Crystal record: K2BrClF2 (I4mm)

The starting structure is a calculated one from the Open Quantum Materials Database.

Method
Structure relaxed by HSE06 in the program VASP. Relaxed separately: r2SCAN (VASP) and the machine-learned potential PET-MAD-S 1.6.

Computing times, on virtual CPUs of a shared Intel Xeon server
Method | k-points | One run
HSE06 (VASP) | 4×4×4 | 6.1 min on 6 CPUs
r2SCAN (VASP) | 7×7×7 | 5.1 min on 1 CPU
TPSS (VASP) | 7×7×7 | 8.5 min on 1 CPU
PET-MAD-S 1.6 | n/a | under 1 s on 1 CPU
One run is the wall time to compute the 6-atom cell from scratch, at fixed geometry with those k-points, plus any analysis of its bands, orbitals and charges, which differs between methods. Semilocal runs correct the energies, forces and stresses of HSE06 (VASP) for a coarse k-mesh, and a single run's time leaves them out.

The formation energy's elemental references include the Br2 molecule. The HSE06 k-mesh is coarse, which can put its gap about 0.05 eV off.

Properties
Band gap (eV): HSE06 gives 3.90, r2SCAN gives 2.66
Formation energy (eV/atom): HSE06 gives −1.893, r2SCAN gives −2.037, PET-MAD-S 1.6 gives −2.057
Volume per atom (Å³): HSE06 gives 23.93, r2SCAN gives 22.85, PET-MAD-S 1.6 gives 23.01
Bulk modulus (GPa): PET-MAD-S 1.6 gives 24
Harmonic-mean electron mass (m_e): HSE06 gives 1.243, r2SCAN gives 1.386

In HSE06 the gap is indirect; the valence edge is mainly Br p and Cl p; the conduction edge is mainly Br p and Cl p.

Stability
At 0 K, PET-MAD-S 1.6 finds no imaginary vibration in a supercell of 24 atoms.

Structure
The crystal is tetragonal (I4mm). Its primitive cell in JSON:
{"lattice_angstrom": [[0.0, -3.8403, 0.0], [-3.8403, 0.0, 0.0], [1.9201, -1.9201, -9.7345]], "species": ["F", "F", "Cl", "K", "K", "Br"], "fractional": [[0.4942, 0.5058, 0.0115], [0.8673, 0.1327, 0.2655], [0.7265, 0.2735, 0.5469], [0.9974, 0.0026, 0.0053], [0.3488, 0.6512, 0.3025], [0.6143, 0.3857, 0.7715]]}